Relaxed structures: Zn2V2O7

Films of Zn2V2O7 with (110) faces were cut to different thicknesses. Each has the bulk's composition, and bare surfaces. The in-plane lattice was held at the bulk's, and all atoms relaxed.

The (110) surface of Zn2V2O7 (C2/m), 5.0 Å film, relaxed in r2SCAN (VASP):
11
Lattice="4.9862 -0.019 0 -0.7985 5.2889 0 0 0 17.2877" pbc="T T F"
O 4.094 1.022 6.576
O 1.031 3.363 6.56
Zn 2.395 4.662 7.227
V -0.108 2.358 7.343
O 3.715 3.382 8.085
O 0.772 1.59 8.644
O 2.018 5.069 9.202
V 1.653 0.823 9.945
Zn 3.338 3.788 10.061
O 2.437 2.14 10.712
O -0.284 5.107 10.727

The (110) surface of Zn2V2O7 (C2/m), 10.1 Å film, relaxed in r2SCAN (VASP):
22
Lattice="4.9862 -0.019 0 -0.7985 5.2889 0 0 0 22.3162" pbc="T T F"
O 1.011 3.402 6.466
O 4.16 1.027 6.647
Zn 2.43 4.637 7.17
V -0.066 2.415 7.345
O 3.752 3.402 8.133
O 0.965 1.765 8.612
O 1.819 4.909 9.046
V 1.653 0.773 9.859
Zn 3.252 3.725 10.179
O 0.286 0.065 10.646
O 2.552 1.905 10.767
O -0.235 2.866 11.55
O 2.032 4.706 11.67
Zn 4.052 1.027 12.137
V 0.664 3.998 12.457
O -0.3 5.151 13.27
O 1.352 3.006 13.705
O 3.551 1.35 14.183
V 2.384 2.356 14.972
Zn 4.874 0.115 15.146
O 3.143 3.725 15.669
O 1.307 1.369 15.85

The (110) surface of Zn2V2O7 (C2/m), 15.1 Å film, relaxed in r2SCAN (VASP):
33
Lattice="4.9862 -0.019 0 -0.7985 5.2889 0 0 0 27.3446" pbc="T T F"
O 1.015 3.383 6.457
O 4.138 1.05 6.6
Zn 2.416 4.66 7.107
V -0.088 2.421 7.328
O 3.73 3.437 8.084
O 0.865 1.747 8.64
O 1.774 4.956 8.963
V 1.64 0.774 9.862
Zn 3.202 3.776 10.111
O 0.263 0.047 10.673
O 2.558 1.966 10.668
O 1.948 4.792 11.535
O -0.23 2.86 11.654
Zn 4.043 1.016 12.097
V 0.657 4.06 12.455
O -0.308 5.147 13.346
O 1.545 3.181 13.672
O 3.398 1.215 13.999
V 2.433 2.301 14.89
Zn 4.832 0.038 15.248
O 3.32 3.501 15.691
O 1.141 1.57 15.809
O 3.625 1.025 16.672
O 0.532 4.395 16.676
Zn -0.113 2.585 17.234
V 2.249 0.299 17.482
O 1.316 1.406 18.382
O 2.225 4.615 18.704
O 4.347 2.906 19.261
V 3.178 3.94 20.016
Zn 0.674 1.702 20.238
O 4.736 0.004 20.745
O 2.075 2.978 20.888
